Relaxed structures: SiGe

One point defect at a time was put into strained SiGe: Ge vacancy (next to 2 Ge and 2 Si); Si-on-Ge antisite (next to 1 Ge and 3 Si). The perfect cell has 32 atoms. Its lattice was held, and the atoms relaxed.

A neutral Ge vacancy (next to 2 Ge and 2 Si) in SiGe (Amm2), under -1.2% of biaxial strain in the (100) plane ({110} on the underlying cubic axes), 32-atom cell, relaxed in PBE (GPAW):
{"group": "Cmm2", "cell": {"a": 7.994, "b": 15.678, "c": 11.082}, "sites": [["Ge", "2a", 0, 0, 0.3725], ["Ge", "4c", 0.25, 0.25, 0.2517], ["Ge", "4d", 0.2485, 0, 0.7508], ["Ge", "4e", 0, 0.1221, 0.0065], ["Ge", "4e", 0, 0.1295, 0.5042], ["Ge", "4e", 0, 0.2478, 0.8691], ["Ge", "4e", 0, 0.3759, 0.0025], ["Ge", "4e", 0, 0.3935, 0.4854], ["Si", "2a", 0, 0, 0.8764], ["Si", "2b", 0, 0.5, 0.8745], ["Si", "4c", 0.25, 0.25, 0.7424], ["Si", "4d", 0.2394, 0.5, 0.2613], ["Si", "4e", 0, 0.2564, 0.3752], ["Si", "8f", 0.244, 0.3754, 0.6204], ["Si", "8f", 0.2478, 0.3792, 0.1314]]}

A neutral Si-on-Ge antisite (next to 1 Ge and 3 Si) in SiGe (Amm2), under -1.2% of biaxial strain in the (100) plane ({110} on the underlying cubic axes), 32-atom cell, relaxed in PBE (GPAW):
32
Lattice="0 0 7.9942 -4.5268 -6.3995 3.9971 9.047 -6.3995 0" pbc="T T T"
Ge 5.611 -8.76 1.999
Si 7.898 -5.597 1.999
Ge 3.397 -4.834 1.999
Ge -1.098 -1.594 1.999
Si 2.282 -8.786 3.997
Si 4.493 -7.974 4.004
Si -2.264 -5.629 3.997
Si 4.495 -5.612 4.029
Ge 0.016 -4.806 4.003
Ge 6.784 -4.806 4.004
Si 0.023 -2.385 3.996
Si 2.24 -1.589 4.003
Ge -1.17 -8.768 5.996
Ge 5.617 -8.778 5.996
Ge 1.169 -7.988 5.996
Si 1.167 -5.585 5.996
Ge -3.395 -4.843 5.996
Si 3.397 -4.835 5.996
Ge 3.357 -2.417 5.996
Ge -1.095 -1.595 5.996
Si 2.282 -8.786 7.994
Si 4.493 -7.974 7.988
Si -2.264 -5.629 7.994
Si 4.495 -5.612 7.962
Ge 0.016 -4.806 7.988
Ge 6.784 -4.806 7.987
Si 0.023 -2.385 7.995
Si 2.24 -1.589 7.988
Si 3.39 -11.996 9.993
Ge 1.159 -8 9.993
Si 1.121 -5.599 9.993
Ge -3.383 -4.826 9.993
